Relaxed structures: SiC

Biaxial strain was applied to SiC in the (11-20) plane. Positive strain is tensile. The atoms and the rest of the lattice relaxed, so that the only stress is the imposed one.

SiC (P63mc), -0.5% biaxial strain in the (11-20) plane, relaxed in r2SCAN (VASP):
{"group": "Cmc2_1", "cell": {"a": 3.081, "b": 5.302, "c": 10.024}, "sites": [["C", "4a", 0, 0, 0.8125], ["C", "4a", 0, 0.3344, 0.5618], ["Si", "4a", 0, 0.0005, 0.5001], ["Si", "4a", 0, 0.3339, 0.75]]}

SiC (P63mc), -0.5% biaxial strain in the (11-20) plane, relaxed in PBEsol (GPAW):
{"group": "Cmc2_1", "cell": {"a": 3.089, "b": 5.314, "c": 10.044}, "sites": [["C", "4a", 0, 0, 0.3125], ["C", "4a", 0, 0.3345, 0.5618], ["Si", "4a", 0, 0.0005, 0.5001], ["Si", "4a", 0, 0.334, 0.75]]}

SiC (P63mc), -1% biaxial strain in the (11-20) plane, relaxed in r2SCAN (VASP):
{"group": "Cmc2_1", "cell": {"a": 3.087, "b": 5.276, "c": 9.973}, "sites": [["C", "4a", 0, 0, 0.8124], ["C", "4a", 0, 0.3356, 0.5618], ["Si", "4a", 0, 0.001, 0.5002], ["Si", "4a", 0, 0.3345, 0.7501]]}

SiC (P63mc), -1.5% biaxial strain in the (11-20) plane, other dimensions held, relaxed in r2SCAN (VASP):
{"group": "Cmc2_1", "cell": {"a": 3.077, "b": 5.249, "c": 9.923}, "sites": [["C", "4a", 0, 0, 0.8124], ["C", "4a", 0, 0.336, 0.5617], ["Si", "4a", 0, 0.0012, 0.5003], ["Si", "4a", 0, 0.3348, 0.7501]]}

SiC (P63mc), -1.5% biaxial strain in the (11-20) plane, other dimensions held, relaxed in PBEsol (GPAW):
{"group": "Cmc2_1", "cell": {"a": 3.083, "b": 5.261, "c": 9.943}, "sites": [["C", "4a", 0, 0, 0.8124], ["C", "4a", 0, 0.3361, 0.5617], ["Si", "4a", 0, 0.0012, 0.5003], ["Si", "4a", 0, 0.3349, 0.7502]]}
